Relaxed structures: Ta2Pt9Ni

One point defect at a time was put into Ta2Pt9Ni: Ta vacancy; Pt-on-Ta antisite; Pt vacancy (site 3 of 4). The perfect cell has 24 atoms. Its lattice was held, and the atoms relaxed.

Ta2Pt9Ni (P4/mmm), spin-polarized, relaxed in r2SCAN:
{"group": "P4/mmm", "cell": {"a": 3.941, "c": 11.73}, "sites": [["Ni", "1a", 0, 0, 0], ["Pt", "1c", 0.5, 0.5, 0], ["Pt", "2e", 0, 0.5, 0.5], ["Pt", "2h", 0.5, 0.5, 0.3341], ["Pt", "4i", 0, 0.5, 0.1665], ["Ta", "2g", 0, 0, 0.3225]]}

A neutral Ta vacancy in Ta2Pt9Ni (P4/mmm), 24-atom cell, spin-polarized, relaxed in r2SCAN:
{"group": "I4mm", "cell": {"a": 5.574, "c": 23.46}, "sites": [["Ni", "2a", 0, 0, 0.0015], ["Ni", "2a", 0, 0, 0.5049], ["Pt", "4b", 0, 0.5, 0.0006], ["Pt", "4b", 0, 0.5, 0.1669], ["Pt", "4b", 0, 0.5, 0.3331], ["Pt", "8c", 0.2492, 0.2492, 0.084], ["Pt", "8c", 0.2497, 0.2497, 0.4168], ["Pt", "8c", 0.25, 0.25, 0.2495], ["Ta", "2a", 0, 0, 0.3362], ["Ta", "2a", 0, 0, 0.6612], ["Ta", "2a", 0, 0, 0.8324]]}

A neutral Ta vacancy in Ta2Pt9Ni (P4/mmm), 24-atom cell, spin-polarized, relaxed in PBEsol:
{"group": "I4mm", "cell": {"a": 5.546, "c": 23.337}, "sites": [["Ni", "2a", 0, 0, 0.0017], ["Ni", "2a", 0, 0, 0.5036], ["Pt", "4b", 0, 0.5, 0.0008], ["Pt", "4b", 0, 0.5, 0.1666], ["Pt", "4b", 0, 0.5, 0.3334], ["Pt", "8c", 0.2477, 0.2477, 0.0837], ["Pt", "8c", 0.2495, 0.2495, 0.2493], ["Pt", "8c", 0.2496, 0.2496, 0.9172], ["Ta", "2a", 0, 0, 0.3365], ["Ta", "2a", 0, 0, 0.6611], ["Ta", "2a", 0, 0, 0.8329]]}

A neutral Pt-on-Ta antisite in Ta2Pt9Ni (P4/mmm), 24-atom cell, spin-polarized, relaxed in r2SCAN:
{"group": "I4mm", "cell": {"a": 5.574, "c": 23.46}, "sites": [["Ni", "2a", 0, 0, 0.5032], ["Ni", "2a", 0, 0, 0], ["Pt", "2a", 0, 0, 0.1636], ["Pt", "4b", 0, 0.5, 0.1668], ["Pt", "4b", 0, 0.5, 0.334], ["Pt", "4b", 0, 0.5, 0.4994], ["Pt", "8c", 0.2468, 0.2468, 0.5813], ["Pt", "8c", 0.248, 0.248, 0.7516], ["Pt", "8c", 0.2498, 0.2498, 0.417], ["Ta", "2a", 0, 0, 0.3382], ["Ta", "2a", 0, 0, 0.6608], ["Ta", "2a", 0, 0, 0.834]]}

A neutral Pt-on-Ta antisite in Ta2Pt9Ni (P4/mmm), 24-atom cell, spin-polarized, relaxed in PBEsol:
{"group": "I4mm", "cell": {"a": 5.546, "c": 23.337}, "sites": [["Ni", "2a", 0, 0, 0.0001], ["Ni", "2a", 0, 0, 0.503], ["Pt", "2a", 0, 0, 0.1632], ["Pt", "4b", 0, 0.5, 0.1665], ["Pt", "4b", 0, 0.5, 0.3341], ["Pt", "4b", 0, 0.5, 0.4994], ["Pt", "8c", 0.2479, 0.2479, 0.5812], ["Pt", "8c", 0.2486, 0.2486, 0.7514], ["Pt", "8c", 0.2497, 0.2497, 0.9175], ["Ta", "2a", 0, 0, 0.3382], ["Ta", "2a", 0, 0, 0.6608], ["Ta", "2a", 0, 0, 0.8343]]}

A neutral Pt vacancy (site 3 of 4) in Ta2Pt9Ni (P4/mmm), 24-atom cell, spin-polarized, relaxed in r2SCAN:
{"group": "I4mm", "cell": {"a": 5.574, "c": 23.46}, "sites": [["Ni", "4b", 0, 0.5, 0.0009], ["Pt", "2a", 0, 0, 0.0013], ["Pt", "2a", 0, 0, 0.3308], ["Pt", "2a", 0, 0, 0.5001], ["Pt", "2a", 0, 0, 0.6668], ["Pt", "2a", 0, 0, 0.8336], ["Pt", "8c", 0.2449, 0.2449, 0.086], ["Pt", "8c", 0.2481, 0.2481, 0.2476], ["Pt", "8c", 0.2498, 0.2498, 0.4162], ["Ta", "4b", 0, 0.5, 0.1622], ["Ta", "4b", 0, 0.5, 0.3375]]}

A neutral Pt vacancy (site 3 of 4) in Ta2Pt9Ni (P4/mmm), 24-atom cell, spin-polarized, relaxed in PBEsol:
{"group": "I4mm", "cell": {"a": 5.546, "c": 23.337}, "sites": [["Ni", "4b", 0, 0.5, 0.0009], ["Pt", "2a", 0, 0, 0.001], ["Pt", "2a", 0, 0, 0.3314], ["Pt", "2a", 0, 0, 0.5003], ["Pt", "2a", 0, 0, 0.6664], ["Pt", "2a", 0, 0, 0.8341], ["Pt", "8c", 0.2453, 0.2453, 0.0852], ["Pt", "8c", 0.2483, 0.2483, 0.2478], ["Pt", "8c", 0.2495, 0.2495, 0.4168], ["Ta", "4b", 0, 0.5, 0.1621], ["Ta", "4b", 0, 0.5, 0.3374]]}
